Relaxed structures: Na2GeO3

In Na2GeO3, every Na atom was replaced by Li or Ag. Each began in the structure of Na2GeO3, and the atoms and the lattice relaxed within its symmetry.

Ag2GeO3 (Cmc21), held on the lattice of Na2GeO3, relaxed in PBEsol (VASP):
{"group": "Cmc2_1", "cell": {"a": 10.872, "b": 6.253, "c": 4.909}, "sites": [["Ag", "8b", 0.1908, 0.3728, 0.4994], ["Ge", "4a", 0, 0.1537, 0.9508], ["O", "4a", 0, 0.1129, 0.5876], ["O", "8b", 0.1321, 0.2913, 0.0391]]}
